Relaxed structures: GaTaO4

Films of GaTaO4 with (010) faces were cut to different thicknesses. Each has the bulk's composition, and bare surfaces. Indices refer to the conventional cell of the ordered crystal (Pna21). The in-plane lattice was held at the bulk's, and all atoms relaxed.

GaTaO4 (Pna21), relaxed in r2SCAN (VASP):
{"group": "Pna2_1", "cell": {"a": 5.578, "b": 9.272, "c": 4.971}, "sites": [["Ga", "4a", 0.0684, 0.1213, 0.0005], ["O", "4a", 0.1226, 0.2373, 0.3309], ["O", "4a", 0.1373, 0.5091, 0.6753], ["O", "4a", 0.1389, 0.0129, 0.6718], ["O", "4a", 0.1465, 0.7408, 0.3322], ["Ta", "4a", 0.0843, 0.627, 0.0176]]}

GaTaO4 (Pna21), relaxed in PBEsol (VASP):
{"group": "Pna2_1", "cell": {"a": 5.569, "b": 9.28, "c": 4.959}, "sites": [["Ga", "4a", 0.0663, 0.121, 0.9998], ["O", "4a", 0.1233, 0.237, 0.3305], ["O", "4a", 0.1383, 0.5089, 0.6771], ["O", "4a", 0.1402, 0.0128, 0.6721], ["O", "4a", 0.1484, 0.7409, 0.3317], ["Ta", "4a", 0.0824, 0.627, 0.017]]}

The (010) surface of GaTaO4 (Pna21), 4.6 Å film, relaxed in r2SCAN (VASP):
12
Lattice="4.9717 0 0 0 5.579 0 0 0 17.4692" pbc="T T F"
O 0.888 0.923 6.487
O 3.439 1.931 6.548
Ta 2.343 0.815 7.571
Ga 4.868 2.054 7.704
O 1.635 4.863 8.646
O 1.603 2.113 8.746
O 4.089 3.466 8.724
O 4.12 0.716 8.823
Ga 2.382 3.525 9.765
Ta 4.829 4.764 9.898
O 0.953 3.648 10.921
O 3.374 4.656 10.982

The (010) surface of GaTaO4 (Pna21), 4.6 Å film, relaxed in PBEsol (VASP):
12
Lattice="4.9591 0 0 0 5.5694 0 0 0 17.4692" pbc="T T F"
O 0.893 0.87 6.465
O 3.431 1.957 6.531
Ta 2.341 0.835 7.574
Ga 4.858 2.027 7.681
O 1.59 2.151 8.712
O 1.625 4.9 8.694
O 4.104 0.67 8.775
O 4.07 3.419 8.758
Ga 2.378 3.543 9.788
Ta 4.821 4.734 9.896
O 0.952 3.613 10.938
O 3.372 4.699 11.004

The (010) surface of GaTaO4 (Pna21), 9.3 Å film, relaxed in r2SCAN (VASP):
24
Lattice="4.9717 0 0 0 5.579 0 0 0 22.1084" pbc="T T F"
O 0.809 0.902 6.504
O 3.375 1.964 6.57
Ta 2.287 0.803 7.547
Ga 4.816 2.161 7.722
O 4.095 0.656 8.698
O 1.585 2.119 8.706
O 4.14 3.515 8.829
O 1.644 4.826 8.767
Ga 2.546 3.278 9.944
Ta 0.011 5.033 9.879
O 0.873 3.455 10.965
O 3.37 4.761 10.973
O 0.873 0.666 11.144
O 3.37 1.972 11.136
Ga 2.546 0.488 12.164
Ta 0.011 2.244 12.23
O 4.14 0.725 13.279
O 1.644 2.037 13.341
O 4.095 3.446 13.41
O 1.585 4.908 13.402
Ga 4.816 4.951 14.386
Ta 2.287 3.592 14.561
O 3.375 4.753 15.539
O 0.809 3.692 15.604

The (010) surface of GaTaO4 (Pna21), 9.3 Å film, relaxed in PBEsol (VASP):
24
Lattice="4.9591 0 0 0 5.5694 0 0 0 22.1084" pbc="T T F"
O 0.798 0.902 6.49
O 3.354 1.974 6.559
Ta 2.273 0.81 7.55
Ga 4.793 2.156 7.708
O 4.073 0.646 8.685
O 1.577 2.116 8.715
O 4.14 3.506 8.831
O 1.642 4.818 8.754
Ga 2.552 3.261 9.949
Ta 0.024 5.028 9.872
O 0.877 3.454 10.967
O 3.372 4.745 10.97
O 0.877 0.669 11.141
O 3.372 1.96 11.138
Ga 2.552 0.477 12.159
Ta 0.024 2.243 12.236
O 4.14 0.722 13.277
O 1.642 2.034 13.355
O 4.073 3.43 13.423
O 1.577 4.901 13.393
Ga 4.793 4.941 14.4
Ta 2.273 3.595 14.559
O 3.354 4.759 15.55
O 0.798 3.687 15.619

The (010) surface of GaTaO4 (Pna21), 13.9 Å film, relaxed in r2SCAN (VASP):
36
Lattice="4.9717 0 0 0 5.579 0 0 0 26.7475" pbc="T T F"
O 0.797 0.918 6.503
O 3.366 1.977 6.568
Ta 2.275 0.815 7.541
Ga 4.801 2.19 7.726
O 4.081 0.691 8.713
O 1.569 2.138 8.695
O 4.127 3.55 8.822
O 1.631 4.849 8.771
Ga 2.526 3.303 9.916
Ta 0.003 5.075 9.895
O 0.864 3.475 10.955
O 3.361 4.764 10.977
O 3.34 1.999 11.138
O 0.864 0.688 11.165
Ga 2.514 0.391 12.236
Ta 4.898 2.305 12.205
O 4.147 0.767 13.256
O 1.647 2.027 13.281
O 4.133 3.552 13.467
O 1.661 4.812 13.491
Ta 2.412 3.274 14.543
Ga 0.028 5.188 14.511
O 0.854 3.58 15.609
O 3.349 4.891 15.582
O 0.875 0.815 15.771
O 3.349 2.104 15.793
Ga 0.04 2.276 16.831
Ta 2.489 0.504 16.853
O 1.641 2.029 17.925
O 4.117 0.73 17.977
O 1.595 4.888 18.035
O 4.055 3.441 18.053
Ga 2.316 3.389 19.022
Ta 4.761 4.764 19.206
O 0.88 3.602 20.179
O 3.283 4.661 20.245

The (010) surface of GaTaO4 (Pna21), 13.9 Å film, relaxed in PBEsol (VASP):
36
Lattice="4.9591 0 0 0 5.5694 0 0 0 26.7475" pbc="T T F"
O 0.781 0.912 6.493
O 3.345 1.984 6.556
Ta 2.259 0.822 7.544
Ga 4.776 2.185 7.713
O 4.056 0.683 8.703
O 1.558 2.137 8.701
O 4.124 3.544 8.823
O 1.627 4.843 8.76
Ga 2.531 3.291 9.919
Ta 0.012 5.072 9.888
O 0.869 3.475 10.954
O 3.363 4.749 10.977
O 3.338 1.985 11.137
O 0.864 0.691 11.163
Ga 2.514 0.38 12.236
Ta 4.894 2.309 12.204
O 4.141 0.772 13.258
O 1.64 2.017 13.282
O 4.12 3.552 13.466
O 1.661 4.797 13.49
Ta 2.415 3.261 14.543
Ga 0.034 5.19 14.512
O 0.858 3.584 15.61
O 3.344 4.878 15.584
O 0.884 0.82 15.771
O 3.348 2.094 15.794
Ga 0.051 2.279 16.828
Ta 2.492 0.497 16.859
O 1.644 2.025 17.924
O 4.107 0.727 17.987
O 4.038 3.432 18.046
O 1.576 4.887 18.045
Ga 2.297 3.384 19.034
Ta 4.738 4.747 19.203
O 0.865 3.585 20.192
O 3.26 4.658 20.255
